Relaxed structures: SrPtGe3

In SrPtGe3 at 5 GPa, every Ge atom was replaced by Si, Ga or Pb. Each began in the structure of SrPtGe3, and the atoms and the lattice relaxed at 5 GPa within its symmetry.

SrPtGe3 (I4mm), at 5 GPa, relaxed in LDA (VASP):
{"group": "I4mm", "cell": {"a": 4.385, "c": 9.897}, "sites": [["Ge", "2a", 0, 0, 0.4023], ["Ge", "4b", 0, 0.5, 0.2572], ["Pt", "2a", 0, 0, 0.6452], ["Sr", "2a", 0, 0, 0.0004]]}

SrPtGe3 (I4mm), at 5 GPa, relaxed in BEEF-vdW (VASP):
{"group": "I4mm", "cell": {"a": 4.486, "c": 10.084}, "sites": [["Ge", "2a", 0, 0, 0.4001], ["Ge", "4b", 0, 0.5, 0.2577], ["Pt", "2a", 0, 0, 0.6444], ["Sr", "2a", 0, 0, 0.0023]]}

SrPtGe3 (I4mm), at 5 GPa, relaxed in r2SCAN+rVV10 (our DFT code):
{"group": "I4mm", "cell": {"a": 4.413, "c": 9.954}, "sites": [["Ge", "2a", 0, 0, 0.4016], ["Ge", "4b", 0, 0.5, 0.2571], ["Pt", "2a", 0, 0, 0.6454], ["Sr", "2a", 0, 0, 0.001]]}

SrPtGe3 (I4mm), at 5 GPa, relaxed in rev-vdW-DF2 (CP2K):
{"group": "I4mm", "cell": {"a": 4.493, "c": 10.059}, "sites": [["Ge", "2a", 0, 0, 0.4019], ["Ge", "4b", 0, 0.5, 0.2565], ["Pt", "2a", 0, 0, 0.6452], ["Sr", "2a", 0, 0, 0.0021]]}

SrPtSi3 (I4mm), at 5 GPa, relaxed in r2SCAN (our DFT code):
{"group": "I4mm", "cell": {"a": 4.255, "c": 9.791}, "sites": [["Pt", "2a", 0, 0, 0.6446], ["Si", "2a", 0, 0, 0.3982], ["Si", "4b", 0, 0.5, 0.2591], ["Sr", "2a", 0, 0, 0.0013]]}

SrPtSi3 (I4mm), at 5 GPa, relaxed in PBEsol (our DFT code):
{"group": "I4mm", "cell": {"a": 4.229, "c": 9.736}, "sites": [["Pt", "2a", 0, 0, 0.644], ["Si", "2a", 0, 0, 0.3988], ["Si", "4b", 0, 0.5, 0.2594], ["Sr", "2a", 0, 0, 0.0007]]}

SrPtSi3 (I4mm), at 5 GPa, relaxed in BEEF-vdW (VASP):
{"group": "I4mm", "cell": {"a": 4.271, "c": 9.824}, "sites": [["Pt", "2a", 0, 0, 0.6436], ["Si", "2a", 0, 0, 0.3962], ["Si", "4b", 0, 0.5, 0.2603], ["Sr", "2a", 0, 0, 0.0018]]}

SrPtSi3 (I4mm), at 5 GPa, relaxed in r2SCAN+rVV10 (our DFT code):
{"group": "I4mm", "cell": {"a": 4.243, "c": 9.771}, "sites": [["Pt", "2a", 0, 0, 0.6442], ["Si", "2a", 0, 0, 0.3983], ["Si", "4b", 0, 0.5, 0.2592], ["Sr", "2a", 0, 0, 0.0013]]}

SrPtSi3 (I4mm), at 5 GPa, relaxed in HSE06 (our DFT code):
{"group": "I4mm", "cell": {"a": 4.23, "c": 9.834}, "sites": [["Pt", "2a", 0, 0, 0.6442], ["Si", "2a", 0, 0, 0.4001], ["Si", "4b", 0, 0.5, 0.2592], ["Sr", "2a", 0, 0, 0.9996]]}

SrPtSi3 (I4mm), at 5 GPa, relaxed in rev-vdW-DF2 (CP2K):
{"group": "I4mm", "cell": {"a": 4.277, "c": 9.772}, "sites": [["Pt", "2a", 0, 0, 0.6443], ["Si", "2a", 0, 0, 0.3972], ["Si", "4b", 0, 0.5, 0.2597], ["Sr", "2a", 0, 0, 0.0015]]}

SrPtGa3 (I4mm), at 5 GPa, relaxed in r2SCAN (our DFT code) (doubtful: two programs disagree under PBEsol):
{"group": "I4mm", "cell": {"a": 4.258, "c": 10.627}, "sites": [["Ga", "2a", 0, 0, 0.4019], ["Ga", "4b", 0, 0.5, 0.2593], ["Pt", "2a", 0, 0, 0.6344], ["Sr", "2a", 0, 0, 0.0073]]}

SrPtGa3 (I4mm), at 5 GPa, relaxed in PBEsol (our DFT code) (doubtful: two programs disagree under PBEsol):
{"group": "I4mm", "cell": {"a": 4.227, "c": 10.587}, "sites": [["Ga", "2a", 0, 0, 0.4025], ["Ga", "4b", 0, 0.5, 0.2595], ["Pt", "2a", 0, 0, 0.6338], ["Sr", "2a", 0, 0, 0.007]]}

SrPtGa3 (I4mm), at 5 GPa, relaxed in BEEF-vdW (VASP):
{"group": "I4mm", "cell": {"a": 4.308, "c": 10.795}, "sites": [["Ga", "2a", 0, 0, 0.4021], ["Ga", "4b", 0, 0.5, 0.2597], ["Pt", "2a", 0, 0, 0.6333], ["Sr", "2a", 0, 0, 0.0075]]}

SrPtGa3 (I4mm), at 5 GPa, relaxed in r2SCAN+rVV10 (our DFT code):
{"group": "I4mm", "cell": {"a": 4.235, "c": 10.614}, "sites": [["Ga", "2a", 0, 0, 0.4018], ["Ga", "4b", 0, 0.5, 0.2596], ["Pt", "2a", 0, 0, 0.6339], ["Sr", "2a", 0, 0, 0.0074]]}

SrPtGa3 (I4mm), at 5 GPa, relaxed in HSE06 (our DFT code):
{"group": "I4mm", "cell": {"a": 4.278, "c": 10.644}, "sites": [["Ga", "2a", 0, 0, 0.4036], ["Ga", "4b", 0, 0.5, 0.2578], ["Pt", "2a", 0, 0, 0.6353], ["Sr", "2a", 0, 0, 0.0078]]}

SrPtGa3 (I4mm), at 5 GPa, relaxed in rev-vdW-DF2 (CP2K):
{"group": "I4mm", "cell": {"a": 4.298, "c": 10.647}, "sites": [["Ga", "2a", 0, 0, 0.4019], ["Ga", "4b", 0, 0.5, 0.2593], ["Pt", "2a", 0, 0, 0.6343], ["Sr", "2a", 0, 0, 0.0076]]}

SrPtPb3 (I4mm), at 5 GPa, relaxed in r2SCAN (our DFT code):
{"group": "I4mm", "cell": {"a": 4.845, "c": 11.592}, "sites": [["Pb", "2a", 0, 0, 0.417], ["Pb", "4b", 0, 0.5, 0.2497], ["Pt", "2a", 0, 0, 0.6417], ["Sr", "2a", 0, 0, 0.0043]]}

SrPtPb3 (I4mm), at 5 GPa, relaxed in PBEsol (our DFT code):
{"group": "I4mm", "cell": {"a": 4.796, "c": 11.583}, "sites": [["Pb", "2a", 0, 0, 0.4166], ["Pb", "4b", 0, 0.5, 0.2498], ["Pt", "2a", 0, 0, 0.6402], ["Sr", "2a", 0, 0, 0.0058]]}

SrPtPb3 (I4mm), at 5 GPa, relaxed in LDA (VASP):
{"group": "I4mm", "cell": {"a": 4.773, "c": 11.451}, "sites": [["Pb", "2a", 0, 0, 0.4173], ["Pb", "4b", 0, 0.5, 0.2497], ["Pt", "2a", 0, 0, 0.6415], ["Sr", "2a", 0, 0, 0.0041]]}

SrPtPb3 (I4mm), at 5 GPa, relaxed in BEEF-vdW (VASP):
{"group": "I4mm", "cell": {"a": 4.822, "c": 12.277}, "sites": [["Pb", "2a", 0, 0, 0.4158], ["Pb", "4b", 0, 0.5, 0.2496], ["Pt", "2a", 0, 0, 0.6316], ["Sr", "2a", 0, 0, 0.0157]]}

SrPtPb3 (I4mm), at 5 GPa, relaxed in r2SCAN+rVV10 (our DFT code):
{"group": "I4mm", "cell": {"a": 4.819, "c": 11.541}, "sites": [["Pb", "2a", 0, 0, 0.4168], ["Pb", "4b", 0, 0.5, 0.2498], ["Pt", "2a", 0, 0, 0.6415], ["Sr", "2a", 0, 0, 0.0043]]}

SrPtPb3 (I4mm), at 5 GPa, relaxed in HSE06 (our DFT code):
{"group": "I4mm", "cell": {"a": 4.807, "c": 11.702}, "sites": [["Pb", "2a", 0, 0, 0.4167], ["Pb", "4b", 0, 0.5, 0.2496], ["Pt", "2a", 0, 0, 0.6393], ["Sr", "2a", 0, 0, 0.0072]]}

SrPtPb3 (I4mm), at 5 GPa, relaxed in rev-vdW-DF2 (CP2K):
{"group": "I4mm", "cell": {"a": 4.857, "c": 12.068}, "sites": [["Pb", "2a", 0, 0, 0.4166], ["Pb", "4b", 0, 0.5, 0.249], ["Pt", "2a", 0, 0, 0.6357], ["Sr", "2a", 0, 0, 0.012]]}
